Relaxed structures: AuInTe2

Hydrostatic pressure was applied to AuInTe2. The atoms and the lattice relaxed at each pressure.

AuInTe2 (P-6m2), unstable to distortion according to a learned potential, relaxed in LDA (VASP):
{"group": "P-6m2", "cell": {"a": 4.609, "c": 21.328}, "sites": [["Au", "1f", "2/3", "1/3", 0.5], ["Au", "2i", "2/3", "1/3", 0.1354], ["In", "1a", 0, 0, 0], ["In", "2g", 0, 0, 0.3618], ["Te", "1b", 0, 0, 0.5], ["Te", "1e", "2/3", "1/3", 0], ["Te", "2h", "1/3", "2/3", 0.1501], ["Te", "2h", "1/3", "2/3", 0.3044]]}

AuInTe2 (P-6m2), at 0.5 GPa, relaxed in LDA (VASP):
{"group": "P-6m2", "cell": {"a": 4.598, "c": 21.16}, "sites": [["Au", "1f", "2/3", "1/3", 0.5], ["Au", "2i", "2/3", "1/3", 0.1364], ["In", "1a", 0, 0, 0], ["In", "2g", 0, 0, 0.3614], ["Te", "1b", 0, 0, 0.5], ["Te", "1e", "2/3", "1/3", 0], ["Te", "2h", "1/3", "2/3", 0.1499], ["Te", "2h", "1/3", "2/3", 0.3036]]}

AuInTe2 (P-6m2), at 1 GPa, relaxed in LDA (VASP):
{"group": "P-6m2", "cell": {"a": 4.591, "c": 20.965}, "sites": [["Au", "1f", "2/3", "1/3", 0.5], ["Au", "2i", "2/3", "1/3", 0.1377], ["In", "1a", 0, 0, 0], ["In", "2g", 0, 0, 0.3607], ["Te", "1b", 0, 0, 0.5], ["Te", "1e", "2/3", "1/3", 0], ["Te", "2h", "1/3", "2/3", 0.1491], ["Te", "2h", "1/3", "2/3", 0.3026]]}
